AgLiMn2O4 (Pmm2)

AgLiMn2O4 was modelled from NaLiMn2O4 (Pmm2; itself made from LiMnO2 by substitution) by replacing Na by Ag.

VASP relaxed the cell in PBEsol, with PBE PAW potentials (Li_sv, O, Mn_pv, Ag), a 520 eV cutoff, Gaussian smearing of 0.1 eV.

Computing times, on virtual CPUs of a shared server
Method | k-points | One run
PBEsol (VASP) | 14×8×7 | 4.4 min on 8 CPUs
One run is the wall time to compute the 8-atom cell from scratch, at fixed geometry with those k-points, plus any analysis of its bands, orbitals and charges, which differs between methods.

The cell's proportions changed by 40% as it relaxed. A machine-learned potential finds that this structure, once disturbed, distorts and gains at least 7 meV per atom. The density of states is a broadened average over interpolated bands, and can be 20% or more from the value at the Fermi level itself. PBEsol often misses the gap of magnetic compounds like this one. The formation energy's elemental references include antiferromagnetic fcc Mn. The spins were started parallel, and another order may lie lower.

The crystal is orthorhombic (Pmm2). Its primitive cell in extended XYZ format, in Å:
8
Lattice="2.9686 0 0 0 4.0189 0 0 0 7.182" pbc="T T T"
Li 1.484 2.009 2.211
O 1.484 0 2.197
O 0 2.009 0.817
O 1.484 0 6.814
O 0 2.009 5.145
Ag 0 0 4.226
Mn 1.484 2.009 6.372
Mn 0 0 0.946

Property | PBEsol
Formation energy (eV/atom) | −1.397
Spin moment per atom (μB) | 0.97
Volume per atom (Å³) | 10.71
Density of states at E_F (states/eV per atom) | 0.38

It has no band gap in PBEsol, and the states at the Fermi level are mainly Mn d and O p. The machine-learned potential SevenNet-0 has no result, as it relaxes the crystal to another structure.